Relaxed structures: InGa2AlSb4

Films of InGa2AlSb4 with (11-20) faces were cut to different thicknesses. Each has the bulk's composition, and bare surfaces. Indices refer to the conventional cell of the ordered crystal (R3m). The in-plane lattice was held at the bulk's, and all atoms relaxed.

The (11-20) surface of InGa2AlSb4 (R3m), 4.4 Å film, relaxed in r2SCAN:
16
Lattice="14.6717 0.0018 0 -1.3323 7.5382 0 0 0 15.203" pbc="T T F"
Sb 0.923 1.613 6.047
Sb 11.333 3.591 6.243
Sb 7.39 5.405 6.29
Sb 3.445 7.227 6.28
Ga 3.281 1.651 7.235
In 13.962 3.545 7.293
Ga 5.87 7.306 7.318
Al 9.822 5.476 7.356
Al 10.488 1.707 7.847
Ga 6.536 3.537 7.886
In 13.296 7.314 7.91
Ga 2.615 5.421 7.968
Sb 8.056 1.636 8.913
Sb 4.111 3.458 8.923
Sb 10.667 7.36 8.96
Sb 0.257 5.382 9.156

The (11-20) surface of InGa2AlSb4 (R3m), 4.4 Å film, relaxed in PBEsol:
16
Lattice="14.607 0.0001 0 -1.3273 7.51 0 0 0 15.203" pbc="T T F"
Sb 0.917 1.599 6.053
Sb 11.285 3.579 6.224
Sb 7.362 5.399 6.276
Sb 3.433 7.21 6.272
Ga 3.263 1.642 7.254
In 13.892 3.514 7.302
Ga 5.846 7.286 7.331
Al 9.778 5.443 7.377
Al 10.441 1.688 7.826
Ga 6.51 3.531 7.872
Ga 2.6 5.397 7.949
In 13.228 7.269 7.901
Sb 8.025 1.644 8.927
Sb 4.097 3.455 8.931
Sb 10.621 7.334 8.979
Sb 0.253 5.354 9.15

The (11-20) surface of InGa2AlSb4 (R3m), 6.6 Å film, relaxed in r2SCAN:
24
Lattice="14.6717 0.0018 0 -1.3323 7.5382 0 0 0 17.4061" pbc="T T F"
Sb 0.823 1.355 6.091
Sb 11.169 3.273 6.268
Sb 7.269 5.163 6.304
Sb 3.362 7.052 6.291
In 13.923 3.564 6.82
Ga 3.299 1.673 6.941
Al 9.817 5.432 6.998
Ga 5.889 7.315 6.981
In 0.176 0.32 8.703
Sb 8.055 1.621 8.703
Al 10.702 2.169 8.703
Sb 4.114 3.5 8.703
Ga 6.767 4.003 8.703
Sb 0.257 5.403 8.703
Ga 2.894 5.922 8.703
Sb 10.675 7.308 8.703
Al 9.817 5.432 10.408
Ga 5.889 7.315 10.425
Ga 3.299 1.673 10.465
In 13.923 3.564 10.586
Sb 11.169 3.273 11.138
Sb 7.269 5.163 11.102
Sb 3.362 7.052 11.115
Sb 0.823 1.355 11.315

The (11-20) surface of InGa2AlSb4 (R3m), 6.6 Å film, relaxed in PBEsol:
24
Lattice="14.607 0.0001 0 -1.3273 7.51 0 0 0 17.4061" pbc="T T F"
Sb 0.815 1.34 6.099
Sb 11.117 3.253 6.265
Sb 7.23 5.133 6.304
Sb 3.336 7.019 6.291
In 13.858 3.538 6.849
Ga 3.28 1.664 6.965
Al 9.768 5.399 7.035
Ga 5.857 7.279 7.001
In 0.181 0.333 8.703
Sb 8.026 1.62 8.703
Al 10.664 2.19 8.703
Sb 4.105 3.5 8.703
Ga 6.754 4.001 8.703
Sb 0.264 5.392 8.703
Ga 2.898 5.92 8.703
Sb 10.632 7.302 8.703
Ga 3.28 1.664 10.441
Al 9.768 5.399 10.371
Ga 5.857 7.279 10.406
In 13.858 3.538 10.557
Sb 11.117 3.253 11.141
Sb 7.23 5.133 11.102
Sb 3.336 7.019 11.115
Sb 0.815 1.34 11.307

The (11-20) surface of InGa2AlSb4 (R3m), 8.8 Å film, relaxed in r2SCAN:
32
Lattice="14.6717 0.0018 0 -1.3323 7.5382 0 0 0 19.6091" pbc="T T F"
Sb 0.854 1.387 5.962
Sb 11.161 3.265 6.247
Sb 7.253 5.158 6.299
Sb 3.365 7.05 6.303
In 13.903 3.475 6.913
Ga 3.266 1.627 7.016
Al 9.773 5.361 7.1
Ga 5.866 7.264 7.107
In 0.108 0.187 8.439
Al 10.678 2.066 8.597
Ga 6.713 3.899 8.602
Ga 2.816 5.802 8.61
Sb 8.034 1.561 8.798
Sb 4.083 3.431 8.766
Sb 0.199 5.322 8.774
Sb 10.643 7.233 8.756
Sb 0.865 1.553 10.835
Sb 7.368 5.33 10.811
Sb 3.417 7.201 10.843
Sb 11.31 3.464 10.853
Ga 7.379 0.13 11.007
Ga 3.482 2.033 10.999
Al 10.012 5.835 11.012
In -0.558 3.957 11.17
Al 10.439 1.592 12.51
Ga 6.533 3.494 12.502
Ga 2.6 5.396 12.593
In 13.236 7.244 12.696
Sb 7.919 1.389 13.31
Sb 4.031 3.281 13.306
Sb 10.494 7.034 13.362
Sb 0.188 5.156 13.647

The (11-20) surface of InGa2AlSb4 (R3m), 8.8 Å film, relaxed in PBEsol:
32
Lattice="14.607 0.0001 0 -1.3273 7.51 0 0 0 19.6091" pbc="T T F"
Sb 0.847 1.38 5.968
Sb 11.11 3.252 6.242
Sb 7.217 5.134 6.302
Sb 3.346 7.024 6.307
Ga 3.244 1.615 7.046
In 13.835 3.444 6.954
Ga 5.837 7.227 7.139
Al 9.721 5.321 7.155
In 0.111 0.188 8.434
Al 10.638 2.074 8.593
Ga 6.687 3.887 8.601
Ga 2.806 5.786 8.608
Sb 8.005 1.56 8.814
Sb 4.065 3.423 8.781
Sb 0.198 5.302 8.793
Sb 10.602 7.219 8.774
Sb 0.862 1.547 10.816
Sb 11.265 3.464 10.835
Sb 7.341 5.315 10.795
Sb 3.402 7.178 10.828
Ga 7.351 0.132 11.008
Ga 3.47 2.031 11.001
Al 9.975 5.829 11.016
In -0.553 3.943 11.175
Al 10.384 1.566 12.454
Ga 6.501 3.472 12.47
Ga 2.58 5.37 12.563
In 13.171 7.198 12.655
Sb 7.881 1.379 13.308
Sb 4.01 3.269 13.302
Sb 10.447 7.007 13.367
Sb 0.184 5.135 13.641

The (11-20) surface of InGa2AlSb4 (R3m), 11.0 Å film, relaxed in r2SCAN:
40
Lattice="14.6717 0.0018 0 -1.3323 7.5382 0 0 0 21.8121" pbc="T T F"
Sb 0.84 1.32 5.984
Sb 11.127 3.216 6.27
Sb 7.226 5.116 6.345
Sb 3.352 7.021 6.324
In 13.885 3.437 6.825
Ga 3.258 1.607 7.007
Al 9.756 5.33 7.086
Ga 5.851 7.241 7.097
In 0.103 0.17 8.498
Al 10.656 2.041 8.641
Sb 0.212 5.312 8.621
Sb 4.082 3.422 8.742
Ga 6.712 3.892 8.679
Ga 2.828 5.795 8.654
Sb 10.636 7.22 8.71
Sb 8.023 1.549 8.762
Ga 7.361 0.085 10.906
Sb 0.826 1.497 10.906
Ga 3.438 1.98 10.906
Sb 11.261 3.392 10.906
In -0.616 3.905 10.906
Sb 7.345 5.277 10.906
Al 10.006 5.781 10.906
Sb 3.4 7.157 10.906
Sb 8.023 1.549 13.05
Sb 4.082 3.422 13.07
Ga 6.712 3.892 13.133
Sb 10.636 7.22 13.103
Al 10.656 2.041 13.172
Sb 0.212 5.312 13.192
Ga 2.828 5.795 13.158
In 0.103 0.17 13.314
Al 9.756 5.33 14.726
Ga 5.851 7.241 14.715
Ga 3.258 1.607 14.805
In 13.885 3.437 14.988
Sb 11.127 3.216 15.542
Sb 7.226 5.116 15.467
Sb 3.352 7.021 15.488
Sb 0.84 1.32 15.828

The (11-20) surface of InGa2AlSb4 (R3m), 11.0 Å film, relaxed in PBEsol:
40
Lattice="14.607 0.0001 0 -1.3273 7.51 0 0 0 21.8121" pbc="T T F"
Sb 0.833 1.306 6.002
Sb 11.074 3.198 6.276
Sb 3.326 6.99 6.337
Sb 7.186 5.089 6.357
In 13.817 3.404 6.865
Ga 3.236 1.597 7.041
Al 9.704 5.292 7.14
Ga 5.816 7.205 7.129
In 0.11 0.173 8.509
Al 10.615 2.047 8.646
Sb 0.214 5.291 8.631
Ga 6.691 3.882 8.689
Ga 2.822 5.779 8.665
Sb 10.596 7.206 8.72
Sb 7.992 1.547 8.773
Sb 4.068 3.415 8.756
Ga 7.331 0.084 10.906
Sb 0.821 1.492 10.906
Ga 3.423 1.974 10.906
Sb 11.21 3.385 10.906
In -0.616 3.892 10.906
Sb 7.317 5.26 10.906
Al 9.969 5.77 10.906
Sb 3.385 7.134 10.906
Sb 7.992 1.547 13.039
Sb 4.068 3.415 13.057
Ga 6.691 3.882 13.123
Ga 2.822 5.779 13.147
Sb 10.596 7.206 13.092
Al 10.615 2.047 13.166
Sb 0.214 5.291 13.181
In 0.11 0.173 13.303
Al 9.704 5.292 14.673
Ga 5.816 7.205 14.683
Ga 3.236 1.597 14.771
In 13.817 3.404 14.948
Sb 11.074 3.198 15.536
Sb 7.186 5.089 15.455
Sb 3.326 6.99 15.475
Sb 0.833 1.306 15.81
